Relaxed structures: KScSe2

Films of KScSe2 were cut with (10-10) or (11-20) faces. Each has the bulk's composition, and bare surfaces. Indices refer to the conventional cell of the ordered crystal (P-3m1). The in-plane lattice was held at the bulk's, and all atoms relaxed.

KScSe2 (P-3m1), relaxed in HSE06 (our DFT code):
{"group": "P-3m1", "cell": {"a": 3.971, "c": 7.743}, "sites": [["K", "1a", 0, 0, 0], ["Sc", "1b", 0, 0, 0.5], ["Se", "2d", "1/3", "2/3", 0.3066]]}

KScSe2 (P-3m1), relaxed in PBEsol (our DFT code):
{"group": "P-3m1", "cell": {"a": 3.924, "c": 7.67}, "sites": [["K", "1a", 0, 0, 0], ["Sc", "1b", 0, 0, 0.5], ["Se", "2d", "1/3", "2/3", 0.305]]}

KScSe2 (P-3m1), relaxed in MS1 (VASP):
{"group": "P-3m1", "cell": {"a": 4.004, "c": 7.791}, "sites": [["K", "1a", 0, 0, 0], ["Sc", "1b", 0, 0, 0.5], ["Se", "2d", "1/3", "2/3", 0.3066]]}

The (10-10) surface of KScSe2 (P-3m1), 13.6 Å film, relaxed in HSE06 (our DFT code):
16
Lattice="3.9714 0 0 0 7.7433 0 0 0 25.4594" pbc="T T F"
Se 0 2.337 6.517
K 1.986 7.576 7.04
Sc 1.986 3.509 7.788
Se 0 5.275 8.608
Se 1.986 2.268 10.048
K 0 7.657 10.905
Sc 0 3.867 11.04
Se 1.986 5.365 12.136
Se 0 2.378 13.323
Sc 1.986 3.876 14.42
K 1.986 0.086 14.555
Se 0 5.475 15.411
Se 1.986 2.469 16.852
Sc 0 4.235 17.671
K 0 0.167 18.42
Se 1.986 5.406 18.942

The (10-10) surface of KScSe2 (P-3m1), 13.6 Å film, relaxed in PBEsol (our DFT code):
16
Lattice="3.9237 0 0 0 7.6698 0 0 0 25.4594" pbc="T T F"
Se 0 2.354 6.586
K 1.962 7.554 7.158
Sc 1.962 3.523 7.846
Se 0 5.278 8.677
Se 1.962 2.254 10.07
K 0 7.605 10.945
Sc 0 3.85 11.057
Se 1.962 5.334 12.158
Se 0 2.336 13.301
Sc 1.962 3.819 14.402
K 1.962 0.065 14.515
Se 0 5.416 15.39
Se 1.962 2.392 16.782
Sc 0 4.146 17.613
K 0 0.116 18.302
Se 1.962 5.316 18.873

The (10-10) surface of KScSe2 (P-3m1), 13.6 Å film, relaxed in r2SCAN (our DFT code):
16
Lattice="3.972 0 0 0 7.7273 0 0 0 25.4594" pbc="T T F"
Se 0 2.35 6.515
K 1.986 7.577 7.076
Sc 1.986 3.522 7.782
Se 0 5.293 8.619
Se 1.986 2.263 10.032
K 0 7.652 10.92
Sc 0 3.867 11.035
Se 1.986 5.362 12.142
Se 0 2.365 13.317
Sc 1.986 3.86 14.424
K 1.986 0.075 14.539
Se 0 5.464 15.427
Se 1.986 2.435 16.84
Sc 0 4.206 17.677
K 0 0.15 18.383
Se 1.986 5.377 18.945

The (10-10) surface of KScSe2 (P-3m1), 13.6 Å film, relaxed in MS1 (VASP):
16
Lattice="4.0045 0 0 0 7.79 0 0 0 25.4594" pbc="T T F"
Se 0 2.353 6.47
K 2.002 7.622 7.003
Sc 2.002 3.541 7.744
Se 0 5.312 8.571
Se 2.002 2.281 10.021
K 0 7.703 10.898
Sc 0 3.888 11.019
Se 2.002 5.394 12.129
Se 0 2.396 13.33
Sc 2.002 3.902 14.44
K 2.002 0.087 14.561
Se 0 5.509 15.438
Se 2.002 2.478 16.889
Sc 0 4.249 17.715
K 0 0.168 18.456
Se 2.002 5.437 18.99

The (11-20) surface of KScSe2 (P-3m1), 13.7 Å film, relaxed in HSE06 (our DFT code):
28
Lattice="7.7433 0 0 0 6.8786 0 0 0 24.7711" pbc="T T F"
K 0 3.439 6.003
Se 5.233 1.375 6.317
Se 2.51 5.504 6.317
Sc 3.872 3.439 6.951
K 0 0 8.062
Sc 3.872 0 8.272
Se 2.275 2.214 8.517
Se 5.468 4.665 8.517
Se 5.347 1.146 10.369
K 0 3.439 10.387
Se 2.396 5.733 10.369
Sc 3.872 3.439 10.499
K 0 0 12.386
Sc 3.872 0 12.386
Se 2.357 2.29 12.386
Se 5.386 4.588 12.386
Sc 3.872 3.439 14.272
Se 5.347 1.146 14.402
K 0 3.439 14.384
Se 2.396 5.733 14.402
Se 2.275 2.214 16.254
Se 5.468 4.665 16.254
Sc 3.872 0 16.499
K 0 0 16.709
Sc 3.872 3.439 17.82
Se 5.233 1.375 18.454
Se 2.51 5.504 18.454
K 0 3.439 18.768

The (11-20) surface of KScSe2 (P-3m1), 13.7 Å film, relaxed in PBEsol (our DFT code):
28
Lattice="7.6698 0 0 0 6.796 0 0 0 24.7711" pbc="T T F"
K 0 3.398 6.11
Se 5.194 1.34 6.389
Se 2.475 5.456 6.389
Sc 3.835 3.398 7.003
K 0 0 8.132
Sc 3.835 0 8.317
Se 2.245 2.194 8.569
Se 5.425 4.602 8.569
Se 5.311 1.126 10.391
K 0 3.398 10.419
Se 2.359 5.67 10.391
Sc 3.835 3.398 10.52
K 0 0 12.386
Sc 3.835 0 12.386
Se 2.322 2.261 12.386
Se 5.348 4.535 12.386
Sc 3.835 3.398 14.251
Se 5.311 1.126 14.38
K 0 3.398 14.352
Se 2.359 5.67 14.38
Se 2.245 2.194 16.202
Se 5.425 4.602 16.202
Sc 3.835 0 16.454
K 0 0 16.639
Sc 3.835 3.398 17.768
Se 5.194 1.34 18.382
Se 2.475 5.456 18.382
K 0 3.398 18.661

The (11-20) surface of KScSe2 (P-3m1), 13.7 Å film, relaxed in r2SCAN (our DFT code):
28
Lattice="7.7273 0 0 0 6.8798 0 0 0 24.7711" pbc="T T F"
K 0 3.44 6.019
Se 5.23 1.37 6.32
Se 2.497 5.51 6.32
Sc 3.864 3.44 6.944
K 0 0 8.084
Sc 3.864 0 8.261
Se 2.264 2.219 8.51
Se 5.464 4.661 8.51
Se 5.346 1.145 10.369
K 0 3.44 10.393
Se 2.382 5.735 10.369
Sc 3.864 3.44 10.498
K 0 0 12.386
Sc 3.864 0 12.386
Se 2.347 2.291 12.386
Se 5.38 4.589 12.386
Sc 3.864 3.44 14.273
Se 5.346 1.145 14.402
K 0 3.44 14.378
Se 2.382 5.735 14.402
Se 2.264 2.219 16.261
Se 5.464 4.661 16.261
Sc 3.864 0 16.51
K 0 0 16.687
Sc 3.864 3.44 17.827
Se 5.23 1.37 18.451
Se 2.497 5.51 18.451
K 0 3.44 18.752
